Relaxed structures: LaAlO3

In LaAlO3, a fraction x of the Al atoms was replaced by Sc. Every composition used one cell of 10 atoms with 2 of these sites, and the atoms and the lattice relaxed.

LaAlO3 (R-3c), relaxed in optB88-vdW (SIESTA):
{"group": "R-3c", "cell": {"a": 5.412, "c": 13.197}, "sites": [["Al", "6b", 0, 0, 0], ["La", "6a", 0, 0, 0.25], ["O", "18e", 0, 0.4646, 0.25]]}

La2ScAlO6 (R-3), relaxed in LAK (VASP):
{"group": "R-3", "cell": {"a": 5.62, "c": 13.588}, "sites": [["Al", "3b", 0, 0, 0.5], ["La", "6c", 0, 0, 0.2517], ["O", "18f", 0.017, 0.4417, 0.2473], ["Sc", "3a", 0, 0, 0]]}

La2ScAlO6 (R-3), relaxed in optB88-vdW (SIESTA):
{"group": "R-3", "cell": {"a": 5.61, "c": 13.505}, "sites": [["Al", "3b", 0, 0, 0.5], ["La", "6c", 0, 0, 0.2517], ["O", "18f", 0.015, 0.4405, 0.2478], ["Sc", "3a", 0, 0, 0]]}

LaScO3 (R-3c), unstable to distortion according to a learned potential, relaxed in LAK (VASP):
{"group": "R-3c", "cell": {"a": 5.82, "c": 14.042}, "sites": [["La", "6a", 0, 0, 0.25], ["O", "18e", 0, 0.4082, 0.25], ["Sc", "6b", 0, 0, 0]]}

LaScO3 (R-3c), unstable to distortion according to a learned potential, relaxed in optB88-vdW (SIESTA):
{"group": "R-3c", "cell": {"a": 5.791, "c": 13.875}, "sites": [["La", "6a", 0, 0, 0.25], ["O", "18e", 0, 0.4106, 0.25], ["Sc", "6b", 0, 0, 0]]}
